Relaxed structures: CuGeO3

In CuGeO3, one Ge atom in 6 was replaced by Mg, Cd or Au. All runs used one cell of 30 atoms, in which the atoms and the lattice relaxed.

Mg substituting for Ge in CuGeO3 (Pmma), 1 in 6, spin-polarized, not the ground state, relaxed in r2SCAN+rVV10:
30
Lattice="0 2.9274 4.7817 0 -5.8817 4.7978 8.1171 0 0" pbc="T T T"
O 6.088 -0.017 1.724
Ge 2.029 -1.435 2.144
Ge 6.088 -1.486 2.689
Ge 6.088 1.468 2.683
O 2.029 -2.954 3.036
O 2.029 -0.15 3.283
O 4.672 -4.377 3.695
O 7.503 -4.377 3.695
O 4.673 -1.517 3.725
O 7.503 -1.517 3.725
O 4.656 1.477 3.693
O 7.52 1.477 3.693
Cu 0.119 -0.009 4.724
Cu 3.939 -0.009 4.724
Cu 0.006 -2.963 4.781
Cu 4.052 -2.963 4.781
O 0.522 -4.387 5.8
O 3.537 -4.387 5.8
O 0.621 -1.537 5.847
O 3.438 -1.537 5.847
O 0.626 1.491 5.845
O 3.433 1.491 5.845
O 6.088 -0.002 6.444
O 6.088 -2.941 6.486
Ge 2.029 -1.55 6.939
Mg 2.029 -4.418 7.053
Ge 6.088 -1.46 7.437
O 2.029 -2.818 8.084
Cu 0.075 -2.931 9.526
Cu 3.984 -2.931 9.526

Mg substituting for Ge in CuGeO3 (Pmma), 1 in 6, spin-polarized, not the ground state, relaxed in rVV10:
30
Lattice="0 2.9923 4.8722 0 -6.0001 4.8814 8.2839 0 0" pbc="T T T"
O 6.213 -0.017 1.762
Ge 2.071 -1.458 2.169
Ge 6.213 1.498 2.742
Ge 6.213 -1.512 2.76
O 2.071 -3 3.089
O 2.071 -0.135 3.306
O 4.756 -4.483 3.767
O 7.67 -4.483 3.767
O 4.753 -1.535 3.793
O 7.673 -1.535 3.793
O 4.738 1.511 3.763
O 7.688 1.511 3.763
Cu 0.109 -0.007 4.814
Cu 4.033 -0.007 4.814
Cu 0.007 -3.021 4.877
Cu 4.135 -3.021 4.877
O 0.521 -4.499 5.913
O 3.62 -4.499 5.913
O 0.628 1.524 5.94
O 3.514 1.524 5.94
O 0.62 -1.539 5.956
O 3.522 -1.539 5.956
O 6.213 -3 6.606
O 6.213 0.002 6.589
Ge 2.071 -1.557 7.052
Mg 2.071 -4.504 7.151
Ge 6.213 -1.495 7.593
O 2.071 -2.877 8.183
Cu 0.062 -2.986 9.705
Cu 4.08 -2.986 9.705

Cd substituting for Ge in CuGeO3 (Pmma), 1 in 6, spin-polarized, not the ground state, relaxed in r2SCAN+rVV10:
30
Lattice="0 2.9308 4.7972 0 -5.9638 4.8591 8.1043 0 0" pbc="T T T"
O 6.078 -0.038 1.737
Ge 2.026 -1.497 2.156
Cd 2.026 1.427 2.359
Ge 6.078 -1.508 2.699
Ge 6.078 1.467 2.678
O 2.026 -3.02 3.02
O 2.026 -0.351 3.457
O 4.663 -4.402 3.701
O 7.493 -4.402 3.701
O 4.642 1.451 3.69
O 7.515 1.451 3.69
O 4.673 -1.546 3.754
O 7.484 -1.546 3.754
Cu 4.085 -3.008 4.791
Cu 8.071 -3.008 4.791
Cu 0.106 -0.035 4.768
Cu 3.946 -0.035 4.768
O 0.383 -4.412 5.836
O 3.669 -4.412 5.836
O 0.605 -1.62 5.886
O 3.447 -1.62 5.886
O 0.621 1.483 5.879
O 3.431 1.483 5.879
O 6.078 -0.026 6.468
O 6.078 -2.999 6.569
Ge 2.026 -1.62 6.972
Ge 6.078 -1.488 7.464
O 2.026 -2.728 8.292
Cu 0.055 -3.002 9.58
Cu 3.997 -3.002 9.58

Cd substituting for Ge in CuGeO3 (Pmma), 1 in 6, spin-polarized, not the ground state, relaxed in rVV10:
30
Lattice="0 3.0094 4.8954 0 -6.0659 4.9232 8.3026 0 0" pbc="T T T"
O 6.227 -0.033 1.777
Ge 2.076 -1.493 2.166
Ge 6.227 1.501 2.737
Ge 6.227 -1.529 2.773
O 2.076 -3.039 3.057
O 2.076 -0.321 3.479
O 4.774 -4.517 3.769
O 7.68 -4.517 3.769
O 4.772 -1.551 3.815
O 7.681 -1.551 3.815
O 4.752 1.501 3.769
O 7.702 1.501 3.769
Cu 4.184 -3.05 4.88
Cu 8.269 -3.05 4.88
Cu 0.101 -0.022 4.852
Cu 4.05 -0.022 4.852
O 0.376 -4.537 5.925
O 3.775 -4.537 5.925
O 0.611 -1.599 5.992
O 3.54 -1.599 5.992
O 0.628 1.541 5.964
O 3.524 1.541 5.964
O 6.227 -0.003 6.621
O 6.227 -3.042 6.664
Ge 2.076 -1.586 7.08
Cd 2.076 -4.565 7.304
Ge 6.227 -1.514 7.614
O 2.076 -2.74 8.401
Cu 0.023 -3.036 9.747
Cu 4.128 -3.036 9.747

Au substituting for Ge in CuGeO3 (Pmma), 1 in 6, spin-polarized, not the ground state, relaxed in r2SCAN+rVV10:
30
Lattice="0 2.9681 4.7436 0 -6.0128 4.7898 8.3216 0 0" pbc="T T T"
O 6.241 -0.026 1.703
Ge 2.08 -1.562 1.991
Ge 6.241 -1.525 2.668
Au 2.08 1.467 2.704
Ge 6.241 1.486 2.655
O 2.08 -3.035 2.926
O 2.08 -0.409 3.256
O 4.822 -1.555 3.682
O 7.66 -1.555 3.682
O 4.829 1.495 3.683
O 7.654 1.495 3.683
O 4.821 -4.489 3.753
O 7.661 -4.489 3.753
Cu 0.006 -0.029 4.681
Cu 4.155 -0.029 4.681
Cu 0.031 -5.972 4.794
Cu 4.13 -5.972 4.794
Cu 4.162 -3.041 4.751
Cu 8.321 -3.041 4.751
O 0.624 -1.554 5.74
O 3.536 -1.554 5.74
O 0.657 1.471 5.725
O 3.503 1.471 5.725
O 0.596 -4.447 5.808
O 3.565 -4.447 5.808
O 6.241 -0.061 6.449
O 6.241 -3.011 6.501
Ge 2.08 -1.534 6.712
Ge 6.241 -1.522 7.463
O 2.08 -2.666 7.995

Au substituting for Ge in CuGeO3 (Pmma), 1 in 6, spin-polarized, not the ground state, relaxed in rVV10 (doubtful):
30
Lattice="0 3.034 4.8443 0 -6.1114 4.8695 8.5342 0 0" pbc="T T T"
O 6.401 -0.009 1.764
Ge 2.134 -1.562 1.99
Ge 6.401 -1.543 2.743
Au 2.134 1.497 2.776
Ge 6.401 1.527 2.751
O 2.134 -3.081 2.914
O 2.134 -0.424 3.308
O 4.942 -4.563 3.826
O 7.86 -4.563 3.826
O 4.937 -1.579 3.758
O 7.864 -1.579 3.758
O 4.953 1.546 3.797
O 7.849 1.546 3.797
Cu 4.277 -3.095 4.839
Cu 8.524 -3.095 4.839
Cu 0.016 -0.031 4.774
Cu 4.251 -0.031 4.774
Cu 0.012 -6.047 4.873
Cu 4.255 -6.047 4.873
O 0.631 -1.592 5.844
O 3.636 -1.592 5.844
O 0.668 1.534 5.807
O 3.599 1.534 5.807
O 0.627 -4.535 5.885
O 3.64 -4.535 5.885
O 6.401 -3.045 6.635
O 6.401 -0.041 6.59
Ge 2.134 -1.564 6.822
Ge 6.401 -1.531 7.616
O 2.134 -2.693 8.147
